Relaxed structures: CuAl4

Films of CuAl4 were cut with (0001), (11-20) or (10-11) faces. Each has the bulk's composition, and bare surfaces. Indices refer to the conventional cell of the ordered crystal (R-3m). On the cubic axes of the simpler crystal in which Al and Cu aren't told apart, (0001) is of the type {111}, (11-20) is of the type {110} and (10-11) is of the type {733}. The in-plane lattice was held at the bulk's, and all atoms relaxed.

CuAl4 (R-3m), relaxed in r2SCAN:
{"group": "R-3m", "cell": {"a": 2.799, "c": 33.002}, "sites": [["Al", "6c", 0, 0, 0.2019], ["Al", "6c", 0, 0, 0.3944], ["Cu", "3a", 0, 0, 0]]}

CuAl4 (R-3m), relaxed in PBEsol:
{"group": "R-3m", "cell": {"a": 2.811, "c": 32.968}, "sites": [["Al", "6c", 0, 0, 0.2021], ["Al", "6c", 0, 0, 0.3938], ["Cu", "3a", 0, 0, 0]]}

CuAl4 (R-3m), relaxed in r2SCAN+D3(BJ):
{"group": "R-3m", "cell": {"a": 2.779, "c": 32.828}, "sites": [["Al", "6c", 0, 0, 0.2018], ["Al", "6c", 0, 0, 0.3945], ["Cu", "3a", 0, 0, 0]]}

The (0001) surface of CuAl4 (R-3m), 11.1 Å film, relaxed in r2SCAN:
5
Lattice="2.7992 0 0 -1.3996 2.4242 0 0 0 21.7406" pbc="T T F"
Al 0 0 6.562
Al 1.4 0.808 8.869
Cu 0 1.616 10.87
Al 0 0 12.872
Al 1.4 0.808 15.179

The (0001) surface of CuAl4 (R-3m), 11.1 Å film, relaxed in PBEsol:
5
Lattice="2.8115 0 0 -1.4058 2.4348 0 0 0 21.7406" pbc="T T F"
Al 0 0 6.574
Al 1.406 0.812 8.882
Cu 0 1.623 10.87
Al 0 0 12.859
Al 1.406 0.812 15.166

The (0001) surface of CuAl4 (R-3m), 11.1 Å film, relaxed in r2SCAN+D3(BJ):
5
Lattice="2.7793 0 0 -1.3897 2.407 0 0 0 21.7406" pbc="T T F"
Al 0 0 6.571
Al 1.39 0.802 8.873
Cu 0 1.605 10.87
Al 0 0 12.867
Al 1.39 0.802 15.17

The (11-20) surface of CuAl4 (R-3m), 11.2 Å film, relaxed in r2SCAN:
40
Lattice="11.119 -0.0202 0 -0.696 4.7982 0 0 0 22.7775" pbc="T T F"
Al 9.015 0.532 6.513
Al 4.216 1.371 6.472
Al 6.207 3.407 6.472
Al 1.408 4.246 6.513
Cu -0.348 2.399 6.834
Al 6.584 0.968 7.82
Al 1.809 1.851 7.83
Al 8.614 2.927 7.83
Al 3.839 3.81 7.82
Cu 0 0 7.895
Al 9.002 0.524 9.292
Al 4.196 1.412 9.252
Al 6.227 3.365 9.252
Al 1.421 4.254 9.292
Cu -0.348 2.399 9.397
Cu 0 0 10.716
Al 6.574 0.959 10.658
Al 1.804 1.84 10.668
Al 8.619 2.938 10.668
Al 3.849 3.819 10.658
Al 8.967 0.539 12.109
Al 4.197 1.42 12.12
Cu -0.348 2.399 12.062
Al 6.226 3.358 12.12
Al 1.456 4.239 12.109
Cu 0 0 13.381
Al 6.575 0.966 13.526
Al 1.769 1.855 13.486
Al 8.654 2.923 13.486
Al 3.848 3.812 13.526
Al 8.962 0.528 14.947
Cu -0.348 2.399 14.883
Al 1.461 4.25 14.947
Al 4.187 1.411 14.958
Al 6.236 3.367 14.958
Cu 0 0 15.944
Al 6.555 1.007 16.306
Al 1.756 1.847 16.265
Al 8.667 2.931 16.265
Al 3.868 3.77 16.306

The (11-20) surface of CuAl4 (R-3m), 11.2 Å film, relaxed in PBEsol:
40
Lattice="11.107 -0.0291 0 -0.699 4.8192 0 0 0 22.7775" pbc="T T F"
Al 4.202 1.369 6.442
Al 6.206 3.421 6.442
Al 9.027 0.545 6.498
Al 1.381 4.245 6.498
Cu -0.35 2.41 6.851
Al 6.58 0.971 7.792
Al 1.803 1.843 7.82
Al 8.605 2.947 7.82
Al 3.828 3.819 7.792
Cu 0 0 7.897
Al 4.19 1.412 9.237
Al 6.218 3.378 9.237
Al 9.004 0.528 9.289
Al 1.404 4.262 9.289
Cu -0.35 2.41 9.404
Al 6.569 0.959 10.65
Al 3.839 3.831 10.65
Cu 0 0 10.718
Al 1.793 1.839 10.667
Al 8.615 2.951 10.667
Al 8.964 0.541 12.11
Al 4.189 1.421 12.128
Cu -0.35 2.41 12.059
Al 6.219 3.369 12.128
Al 1.444 4.249 12.11
Cu 0 0 13.374
Al 6.568 0.969 13.54
Al 1.754 1.853 13.489
Al 8.654 2.937 13.489
Al 3.84 3.821 13.54
Cu -0.35 2.41 14.88
Al 8.955 0.537 14.958
Al 4.178 1.409 14.985
Al 6.23 3.381 14.985
Al 1.453 4.253 14.958
Cu 0 0 15.926
Al 6.556 1.011 16.335
Al 1.731 1.835 16.279
Al 8.677 2.955 16.279
Al 3.852 3.779 16.335

The (11-20) surface of CuAl4 (R-3m), 11.2 Å film, relaxed in r2SCAN+D3(BJ):
40
Lattice="11.0592 -0.0173 0 -0.691 4.7641 0 0 0 22.7775" pbc="T T F"
Al 8.968 0.524 6.52
Al 4.194 1.364 6.48
Al 6.174 3.383 6.48
Al 1.4 4.223 6.52
Cu -0.346 2.382 6.841
Al 6.549 0.962 7.835
Al 1.801 1.843 7.849
Al 8.567 2.904 7.849
Al 3.819 3.785 7.835
Cu 0 0 7.921
Al 8.949 0.52 9.298
Al 4.174 1.403 9.261
Al 6.195 3.343 9.261
Al 1.419 4.227 9.298
Cu -0.346 2.382 9.407
Cu 0 0 10.717
Al 6.539 0.954 10.663
Al 1.797 1.83 10.673
Al 8.571 2.917 10.673
Al 3.83 3.793 10.663
Al 8.916 0.534 12.104
Al 4.175 1.411 12.114
Cu -0.346 2.382 12.061
Al 6.193 3.336 12.114
Al 1.452 4.212 12.104
Cu 0 0 13.37
Al 6.54 0.961 13.517
Al 1.764 1.845 13.479
Al 8.604 2.902 13.479
Al 3.828 3.785 13.517
Al 8.912 0.522 14.928
Al 4.165 1.403 14.942
Cu -0.346 2.382 14.857
Al 6.204 3.344 14.942
Al 1.456 4.225 14.928
Cu 0 0 15.936
Al 6.52 1.001 16.297
Al 1.746 1.841 16.257
Al 8.622 2.906 16.257
Al 3.848 3.746 16.297

The (10-11) surface of CuAl4 (R-3m), 12.1 Å film, relaxed in r2SCAN:
25
Lattice="11.119 -0.0175 0 -0.348 2.7775 0 0 0 24.5517" pbc="T T F"
Al 8.773 2.51 6.67
Al 4.273 0.535 6.937
Cu 10.725 1.344 7.818
Al 6.304 2.2 7.769
Al 1.8 0.226 8.177
Al 8.592 1.077 9.078
Al 3.825 1.89 9.356
Cu 10.357 2.708 10.036
Al 6.215 0.779 10.297
Al 1.422 1.589 10.654
Al 8.262 2.446 11.464
Al 3.844 0.482 11.774
Cu 10.43 1.307 12.276
Al 5.896 2.149 12.777
Al 1.478 0.185 13.088
Al 8.319 1.042 13.898
Al 3.525 1.852 14.255
Cu 10.154 2.683 14.515
Al 5.915 0.741 15.196
Al 1.148 1.554 15.474
Al 7.94 2.405 16.375
Cu 10.134 1.27 16.733
Al 3.436 0.431 16.783
Al 5.467 2.095 17.614
Al 0.967 0.121 17.882

The (10-11) surface of CuAl4 (R-3m), 12.1 Å film, relaxed in PBEsol:
25
Lattice="11.107 -0.0252 0 -0.3495 2.7897 0 0 0 24.5517" pbc="T T F"
Al 8.807 2.52 6.671
Al 4.276 0.536 6.914
Al 6.317 2.208 7.731
Cu 10.721 1.343 7.852
Al 1.806 0.226 8.118
Al 8.587 1.076 9.092
Al 3.825 1.896 9.346
Cu 10.336 2.712 10.048
Al 6.209 0.778 10.29
Al 1.409 1.593 10.62
Al 8.257 2.451 11.485
Al 3.838 0.481 11.771
Cu 10.417 1.305 12.276
Al 5.89 2.155 12.781
Al 1.471 0.184 13.067
Al 8.319 1.042 13.931
Al 3.519 1.858 14.262
Cu 10.149 2.688 14.504
Al 5.903 0.74 15.205
Al 1.141 1.56 15.46
Al 7.922 2.409 16.434
Cu 10.113 1.267 16.7
Al 3.411 0.427 16.82
Al 5.452 2.1 17.638
Al 0.921 0.115 17.88

The (10-11) surface of CuAl4 (R-3m), 12.1 Å film, relaxed in r2SCAN+D3(BJ):
25
Lattice="11.0592 -0.0149 0 -0.3455 2.7578 0 0 0 24.5517" pbc="T T F"
Al 8.725 2.494 6.68
Al 4.251 0.533 6.942
Cu 10.673 1.337 7.837
Al 6.268 2.186 7.793
Al 1.8 0.225 8.199
Al 8.547 1.071 9.087
Al 3.812 1.878 9.363
Cu 10.306 2.692 10.051
Al 6.184 0.775 10.31
Al 1.424 1.579 10.667
Al 8.215 2.43 11.464
Al 3.825 0.479 11.774
Cu 10.374 1.3 12.276
Al 5.864 2.135 12.778
Al 1.474 0.185 13.087
Al 8.265 1.035 13.885
Al 3.504 1.84 14.242
Cu 10.096 2.665 14.501
Al 5.876 0.736 15.189
Al 1.141 1.544 15.464
Al 7.889 2.389 16.353
Cu 10.075 1.262 16.714
Al 3.42 0.428 16.758
Al 5.438 2.082 17.61
Al 0.963 0.121 17.871
